Relaxed structures: MgLaSi2

Films of MgLaSi2 with (110) faces were cut to different thicknesses. Each has the bulk's composition, and bare surfaces. The in-plane lattice was held at the bulk's, and all atoms relaxed.

MgLaSi2 (I41/amd), relaxed in r2SCAN:
{"group": "I4_1/amd", "origin": 2, "cell": {"a": 4.332, "c": 36.94}, "sites": [["La", "8e", 0, 0.25, 0.7981], ["Mg", "8e", 0, 0.25, 0.125], ["Si", "8e", 0, 0.25, 0.2642], ["Si", "8e", 0, 0.25, 0.3271]]}

The (110) surface of MgLaSi2 (I41/amd), 4.5 Å film, relaxed in r2SCAN:
24
Lattice="6.1261 0 0 -3.063 18.4739 0 0 0 16.0212" pbc="T T F"
La 3.073 2.832 6.501
Mg -0.021 9.231 6.503
Mg 3.084 9.243 6.503
La -0.01 15.642 6.501
Si 0.029 1.767 6.551
Si -0.077 4.054 6.647
Si 3.14 14.42 6.647
Si 3.034 16.706 6.551
Mg 1.532 0.006 8.011
Si 1.532 5.153 8.011
La 4.595 6.385 8.011
Si 1.532 7.508 8.011
Si 1.532 10.966 8.011
La -1.532 12.089 8.011
Si 1.532 13.32 8.011
Mg 1.532 18.467 8.011
Si 3.14 4.054 9.374
Si -0.077 14.42 9.374
Si 3.034 1.767 9.47
La -0.01 2.832 9.52
Mg -0.021 9.243 9.518
Mg 3.084 9.231 9.518
La 3.073 15.642 9.52
Si 0.029 16.706 9.47

The (110) surface of MgLaSi2 (I41/amd), 4.5 Å film, relaxed in PBEsol:
24
Lattice="6.0426 0 0 -3.0213 18.3925 0 0 0 16.0212" pbc="T T F"
La 3.028 2.81 6.524
Mg -0.028 9.191 6.502
Mg 3.049 9.202 6.502
La -0.007 15.583 6.524
Si 0.023 1.739 6.551
Si 2.999 16.653 6.551
Si -0.112 4.028 6.661
Si 3.133 14.365 6.661
Mg 1.511 0.002 8.011
Mg 4.532 -0.002 8.011
Si 1.511 5.118 8.011
La 4.532 6.351 8.011
Si 1.511 7.469 8.011
Si 1.511 10.923 8.011
La -1.511 12.042 8.011
Si 1.511 13.275 8.011
Si 3.133 4.028 9.36
Si -0.112 14.365 9.36
Si 2.999 1.739 9.47
La -0.007 2.81 9.497
Mg -0.028 9.202 9.519
Mg 3.049 9.191 9.519
La 3.028 15.583 9.497
Si 0.023 16.653 9.47

The (110) surface of MgLaSi2 (I41/amd), 6.0 Å film, relaxed in r2SCAN:
32
Lattice="6.1261 0 0 -3.063 18.4739 0 0 0 17.5319" pbc="T T F"
Si 0.025 1.89 6.395
Si 3.039 16.584 6.395
La 3.113 2.904 6.534
La -0.05 15.57 6.534
Si -0.077 4.142 6.631
Si 3.14 14.331 6.631
Mg -0.055 9.227 6.779
Mg 3.118 9.247 6.779
Mg 1.525 0.02 7.624
Mg 1.538 18.454 7.624
Si 1.622 5.185 7.914
Si 1.441 13.289 7.914
La 4.604 6.42 8.073
Si 1.563 7.522 8.128
Si 1.5 10.952 8.128
La -1.54 12.054 8.073
Si 3.032 1.715 9.403
Si 0.031 16.759 9.403
La -0.009 2.817 9.459
La 3.072 15.657 9.459
Si 2.973 4.052 9.618
Si 0.09 14.422 9.618
Mg 3.069 9.217 9.908
Mg -0.006 9.257 9.908
Mg 4.65 0.01 10.753
Mg -1.587 18.464 10.753
Si 4.672 5.095 10.9
Si -1.609 13.379 10.9
La 1.482 6.333 10.998
La 1.581 12.14 10.998
Si 4.57 7.347 11.137
Si -1.507 11.126 11.137

The (110) surface of MgLaSi2 (I41/amd), 6.0 Å film, relaxed in PBEsol:
32
Lattice="6.0426 0 0 -3.0213 18.3925 0 0 0 17.5319" pbc="T T F"
Si 0.029 1.87 6.42
Si 2.992 16.523 6.42
La 3.059 2.895 6.591
La -0.038 15.497 6.591
Si -0.131 4.12 6.667
Mg -0.06 9.188 6.741
Mg 3.081 9.205 6.741
Si 3.152 14.273 6.667
Mg 1.507 0.01 7.668
Mg 1.514 18.383 7.668
Si 1.584 5.162 7.926
Si 1.438 13.23 7.926
La 4.535 6.394 8.074
Si 1.53 7.503 8.128
Si 1.491 10.89 8.128
La -1.514 11.998 8.074
Si 3.002 1.694 9.404
Si 0.02 16.699 9.404
La -0.003 2.802 9.458
La 3.025 15.591 9.458
Si 2.948 4.034 9.606
Si 0.073 14.359 9.606
Mg -0.004 9.206 9.864
Mg 3.025 9.187 9.864
Mg 4.592 0.008 10.791
Mg -1.57 18.384 10.791
Si 4.663 5.076 10.865
La 1.473 6.301 10.941
La 1.549 12.092 10.941
Si -1.641 13.316 10.865
Si 4.503 7.327 11.112
Si -1.482 11.066 11.112

The (110) surface of MgLaSi2 (I41/amd), 7.6 Å film, relaxed in r2SCAN:
40
Lattice="6.1261 0 0 -3.063 18.4739 0 0 0 19.0425" pbc="T T F"
Si 0.016 1.819 6.48
Mg -0.058 9.224 6.495
Mg 3.121 9.25 6.495
Si 3.047 16.655 6.48
La 3.101 2.822 6.586
Si -0.103 4.09 6.627
Si 3.166 14.384 6.627
La -0.038 15.652 6.586
Mg 1.495 0.009 7.887
Si 1.595 5.183 7.864
Si 1.562 7.519 7.919
Si 1.501 10.954 7.919
Si 1.468 13.291 7.864
Mg 1.568 18.465 7.887
La 4.615 6.41 8.083
La -1.552 12.064 8.083
Si 3.063 1.781 9.521
La 0 2.818 9.521
Si 3.063 4.124 9.521
Mg 0 9.246 9.521
Mg 3.063 9.228 9.521
Si 0 14.349 9.521
La 3.063 15.656 9.521
Si 0 16.692 9.521
La 1.512 6.41 10.96
La 1.552 12.064 10.96
Si 4.564 7.519 11.124
Si -1.501 10.954 11.124
Mg 4.631 0.009 11.155
Si 4.531 5.183 11.179
Si -1.468 13.291 11.179
Mg -1.568 18.465 11.155
Si 0.103 4.09 12.416
Si 2.96 14.384 12.416
La 3.025 2.822 12.456
Mg 0.058 9.224 12.547
Mg 3.005 9.25 12.547
La 0.038 15.652 12.456
Si -0.016 1.819 12.563
Si 3.079 16.655 12.563

The (110) surface of MgLaSi2 (I41/amd), 7.6 Å film, relaxed in PBEsol:
40
Lattice="6.0426 0 0 -3.0213 18.3925 0 0 0 19.0425" pbc="T T F"
Si 0.012 1.798 6.497
Mg -0.06 9.182 6.501
Mg 3.081 9.211 6.501
Si 3.009 16.594 6.497
La 3.045 2.813 6.632
La -0.024 15.58 6.632
Si -0.15 4.073 6.655
Si 3.172 14.32 6.655
Mg 1.48 0.005 7.905
Si 1.557 5.152 7.89
Si 1.538 7.488 7.941
Si 1.483 10.905 7.941
Si 1.465 13.24 7.89
Mg 1.541 18.387 7.905
La 4.544 6.373 8.116
La -1.523 12.019 8.116
Si 3.021 1.759 9.521
La 0 2.814 9.521
Si 3.021 4.095 9.521
Mg 0 9.2 9.521
Mg 3.021 9.193 9.521
Si 0 14.298 9.521
La 3.021 15.579 9.521
Si 0 16.634 9.521
La 1.498 6.373 10.927
La 1.523 12.019 10.927
Mg 4.563 0.005 11.137
Si 4.504 7.488 11.101
Si -1.483 10.905 11.101
Mg -1.541 18.387 11.137
Si 4.486 5.152 11.153
Si -1.465 13.24 11.153
La 2.998 2.813 12.411
Si 0.15 4.073 12.387
Si 2.871 14.32 12.387
La 0.024 15.58 12.411
Si -0.012 1.798 12.546
Mg 0.06 9.182 12.542
Mg 2.961 9.211 12.542
Si 3.034 16.594 12.546
